Relaxed structures: Ti4Ir7Ge6

One point defect at a time was put into Ti4Ir7Ge6: Ge-on-Ti antisite; Ge-on-Ir antisite (6-fold site). The perfect cell has 34 atoms. Its lattice was held, and the atoms relaxed.

Ti4Ir7Ge6 (Im-3m), relaxed in r2SCAN:
{"group": "Im-3m", "cell": {"a": 8.018}, "sites": [["Ge", "12e", 0, 0, 0.311], ["Ir", "2a", 0, 0, 0], ["Ir", "12d", 0, 0.25, 0.5], ["Ti", "8c", 0.25, 0.25, 0.25]]}

Ti4Ir7Ge6 (Im-3m), relaxed in r2SCAN+D3(BJ):
{"group": "Im-3m", "cell": {"a": 7.982}, "sites": [["Ge", "12e", 0, 0, 0.3105], ["Ir", "2a", 0, 0, 0], ["Ir", "12d", 0, 0.25, 0.5], ["Ti", "8c", 0.25, 0.25, 0.25]]}

A neutral Ge-on-Ti antisite in Ti4Ir7Ge6 (Im-3m), 34-atom cell, relaxed in r2SCAN:
{"group": "R-3m", "cell": {"a": 11.339, "c": 13.888}, "sites": [["Ge", "3a", 0, 0, 0], ["Ge", "18h", 0.1028, 0.2056, 0.6467], ["Ge", "18h", 0.1044, 0.2088, 0.1454], ["Ir", "6c", 0, 0, 0.2485], ["Ir", "18f", 0, 0.256, 0], ["Ir", "18g", 0, 0.2486, 0.5], ["Ti", "3b", 0, 0, 0.5], ["Ti", "9d", 0, 0.5, 0.5], ["Ti", "9e", 0, 0.5, 0]]}

A neutral Ge-on-Ti antisite in Ti4Ir7Ge6 (Im-3m), 34-atom cell, relaxed in PBEsol:
{"group": "R-3m", "cell": {"a": 11.291, "c": 13.829}, "sites": [["Ge", "3a", 0, 0, 0], ["Ge", "18h", 0.1023, 0.2046, 0.6471], ["Ge", "18h", 0.104, 0.2079, 0.146], ["Ir", "6c", 0, 0, 0.2483], ["Ir", "18f", 0, 0.2557, 0], ["Ir", "18g", 0, 0.2487, 0.5], ["Ti", "3b", 0, 0, 0.5], ["Ti", "9d", 0, 0.5, 0.5], ["Ti", "9e", 0, 0.5, 0]]}

A neutral Ge-on-Ti antisite in Ti4Ir7Ge6 (Im-3m), 34-atom cell, relaxed in r2SCAN+D3(BJ):
{"group": "R-3m", "cell": {"a": 11.289, "c": 13.826}, "sites": [["Ge", "3a", 0, 0, 0], ["Ge", "18h", 0.1027, 0.2054, 0.6468], ["Ge", "18h", 0.1041, 0.2083, 0.1457], ["Ir", "6c", 0, 0, 0.2486], ["Ir", "18f", 0, 0.2556, 0], ["Ir", "18g", 0, 0.2487, 0.5], ["Ti", "3b", 0, 0, 0.5], ["Ti", "9d", 0, 0.5, 0.5], ["Ti", "9e", 0, 0.5, 0]]}

A neutral Ge-on-Ir antisite (6-fold site) in Ti4Ir7Ge6 (Im-3m), 34-atom cell, relaxed in r2SCAN:
{"group": "Pm-3m", "cell": {"a": 8.018}, "sites": [["Ge", "1a", 0, 0, 0], ["Ge", "6e", 0, 0, 0.316], ["Ge", "6f", 0.1893, 0.5, 0.5], ["Ir", "1b", 0.5, 0.5, 0.5], ["Ir", "12h", 0, 0.2507, 0.5], ["Ti", "8g", 0.2528, 0.2528, 0.2528]]}

A neutral Ge-on-Ir antisite (6-fold site) in Ti4Ir7Ge6 (Im-3m), 34-atom cell, relaxed in PBEsol:
{"group": "Pm-3m", "cell": {"a": 7.984}, "sites": [["Ge", "1a", 0, 0, 0], ["Ge", "6e", 0, 0, 0.3143], ["Ge", "6f", 0.1908, 0.5, 0.5], ["Ir", "1b", 0.5, 0.5, 0.5], ["Ir", "12h", 0, 0.2508, 0.5], ["Ti", "8g", 0.2526, 0.2526, 0.2526]]}

A neutral Ge-on-Ir antisite (6-fold site) in Ti4Ir7Ge6 (Im-3m), 34-atom cell, relaxed in r2SCAN+D3(BJ):
{"group": "Pm-3m", "cell": {"a": 7.982}, "sites": [["Ge", "1a", 0, 0, 0], ["Ge", "6e", 0, 0, 0.315], ["Ge", "6f", 0.1899, 0.5, 0.5], ["Ir", "1b", 0.5, 0.5, 0.5], ["Ir", "12h", 0, 0.2507, 0.5], ["Ti", "8g", 0.2525, 0.2525, 0.2525]]}
